Relaxed structures: Sb2S3

Sheets with different numbers of (0001) layers were taken from layered Sb2S3, stacked as in the bulk. Each sheet stands free in vacuum, and its atoms and in-plane lattice relaxed.

Sb2S3 (R-3m), relaxed in r2SCAN+D3(BJ) (VASP):
{"group": "R-3m", "cell": {"a": 3.882, "c": 27.77}, "sites": [["S", "3a", 0, 0, 0], ["S", "6c", 0, 0, 0.217], ["Sb", "6c", 0, 0, 0.3982]]}

Sb2S3 (R-3m), relaxed in r2SCAN+D4 (VASP):
{"group": "R-3m", "cell": {"a": 3.886, "c": 27.992}, "sites": [["S", "3a", 0, 0, 0], ["S", "6c", 0, 0, 0.2179], ["Sb", "6c", 0, 0, 0.3978]]}

Sb2S3 (R-3m), relaxed in optB88-vdW (CP2K):
{"group": "R-3m", "cell": {"a": 3.985, "c": 27.435}, "sites": [["S", "3a", 0, 0, 0], ["S", "6c", 0, 0, 0.2132], ["Sb", "6c", 0, 0, 0.4003]]}

A sheet of Sb2S3 (R-3m), 1 layer, relaxed in r2SCAN+D3(BJ) (VASP):
5
Lattice="3.8731 0 0 -1.9366 3.3542 0 0 0 19.5213" pbc="T T F"
S 0 2.236 6.515
Sb 1.937 1.118 7.949
S 0 0 9.761
Sb 0 2.236 11.572
S 1.937 1.118 13.006

A sheet of Sb2S3 (R-3m), 1 layer, relaxed in rev-vdW-DF2 (VASP):
5
Lattice="3.8947 0 0 -1.9474 3.3729 0 0 0 19.5213" pbc="T T F"
S 0 2.249 6.488
Sb 1.947 1.124 7.94
S 0 0 9.761
Sb 0 2.249 11.582
S 1.947 1.124 13.034

A sheet of Sb2S3 (R-3m), 1 layer, relaxed in r2SCAN+D4 (VASP):
5
Lattice="3.8794 0 0 -1.9397 3.3597 0 0 0 19.5213" pbc="T T F"
S 0 2.24 6.519
Sb 1.94 1.12 7.95
S 0 0 9.761
Sb 0 2.24 11.571
S 1.94 1.12 13.002

A sheet of Sb2S3 (R-3m), 1 layer, relaxed in optB88-vdW (CP2K):
5
Lattice="3.9621 0 0 -1.9811 3.4313 0 0 0 19.5213" pbc="T T F"
S 0 2.288 6.45
Sb 1.981 1.144 7.913
S 0 0 9.761
Sb 0 2.288 11.608
S 1.981 1.144 13.071

A sheet of Sb2S3 (R-3m), 2 layers, relaxed in r2SCAN+D3(BJ) (VASP):
10
Lattice="3.8768 0 0 -1.9384 3.3574 0 0 0 28.6885" pbc="T T F"
S 0 2.238 6.456
Sb 1.938 1.119 7.887
S 0 0 9.696
Sb 0 2.238 11.501
S 1.938 1.119 12.933
S 0 0 15.755
Sb 0 2.238 17.188
S 1.938 1.119 18.992
Sb 0 0 20.802
S 0 2.238 22.232

A sheet of Sb2S3 (R-3m), 2 layers, relaxed in rev-vdW-DF2 (VASP):
10
Lattice="3.9018 0 0 -1.9509 3.379 0 0 0 28.6885" pbc="T T F"
S 0 2.253 6.482
Sb 1.951 1.126 7.928
S 0 0 9.748
Sb 0 2.253 11.561
S 1.951 1.126 13.018
S 0 0 15.671
Sb 0 2.253 17.128
S 1.951 1.126 18.941
Sb 0 0 20.761
S 0 2.253 22.206

A sheet of Sb2S3 (R-3m), 2 layers, relaxed in r2SCAN+D4 (VASP):
10
Lattice="3.8838 0 0 -1.9419 3.3634 0 0 0 28.6885" pbc="T T F"
S 0 2.242 6.429
Sb 1.942 1.121 7.856
S 0 0 9.666
Sb 0 2.242 11.471
S 1.942 1.121 12.902
S 0 0 15.787
Sb 0 2.242 17.217
S 1.942 1.121 19.023
Sb 0 0 20.832
S 0 2.242 22.259

A sheet of Sb2S3 (R-3m), 2 layers, relaxed in optB88-vdW (CP2K):
10
Lattice="3.9728 0 0 -1.9864 3.4405 0 0 0 28.6885" pbc="T T F"
S 0 2.294 6.452
Sb 1.986 1.147 7.907
S 0 0 9.755
Sb 0 2.294 11.595
S 1.986 1.147 13.061
S 0 0 15.627
Sb 0 2.294 17.094
S 1.986 1.147 18.934
Sb 0 0 20.781
S 0 2.294 22.236

A sheet of Sb2S3 (R-3m), 3 layers, relaxed in r2SCAN+D3(BJ) (VASP):
15
Lattice="3.878 0 0 -1.939 3.3584 0 0 0 37.8556" pbc="T T F"
S 0 2.239 6.402
Sb 1.939 1.119 7.832
S 0 0 9.641
Sb 0 2.239 11.445
S 1.939 1.119 12.877
S 0 0 15.693
Sb 0 2.239 17.124
S 1.939 1.119 18.928
Sb 0 0 20.732
S 0 2.239 22.162
S 1.939 1.119 24.979
Sb 0 0 26.411
S 0 2.239 28.215
Sb 1.939 1.119 30.024
S 0 0 31.454

A sheet of Sb2S3 (R-3m), 3 layers, relaxed in rev-vdW-DF2 (VASP):
15
Lattice="3.9048 0 0 -1.9524 3.3817 0 0 0 37.8556" pbc="T T F"
S 0 2.254 6.492
Sb 1.952 1.127 7.935
S 0 0 9.754
Sb 0 2.254 11.565
S 1.952 1.127 13.021
S 0 0 15.662
Sb 0 2.254 17.114
S 1.952 1.127 18.928
Sb 0 0 20.741
S 0 2.254 22.193
S 1.952 1.127 24.835
Sb 0 0 26.29
S 0 2.254 28.101
Sb 1.952 1.127 29.92
S 0 0 31.364

A sheet of Sb2S3 (R-3m), 3 layers, relaxed in r2SCAN+D4 (VASP):
15
Lattice="3.8862 0 0 -1.9431 3.3655 0 0 0 37.8556" pbc="T T F"
S 0 2.244 6.373
Sb 1.943 1.122 7.799
S 0 0 9.607
Sb 0 2.244 11.411
S 1.943 1.122 12.84
S 0 0 15.697
Sb 0 2.244 17.124
S 1.943 1.122 18.928
Sb 0 0 20.732
S 0 2.244 22.158
S 1.943 1.122 25.016
Sb 0 0 26.445
S 0 2.244 28.249
Sb 1.943 1.122 30.057
S 0 0 31.483

A sheet of Sb2S3 (R-3m), 3 layers, relaxed in optB88-vdW (CP2K):
15
Lattice="3.976 0 0 -1.988 3.4433 0 0 0 37.8556" pbc="T T F"
S 0 2.296 6.435
Sb 1.988 1.148 7.889
S 0 0 9.737
Sb 0 2.296 11.577
S 1.988 1.148 13.044
S 0 0 15.62
Sb 0 2.296 17.083
S 1.988 1.148 18.928
Sb 0 0 20.773
S 0 2.296 22.236
S 1.988 1.148 24.812
Sb 0 0 26.278
S 0 2.296 28.119
Sb 1.988 1.148 29.967
S 0 0 31.421
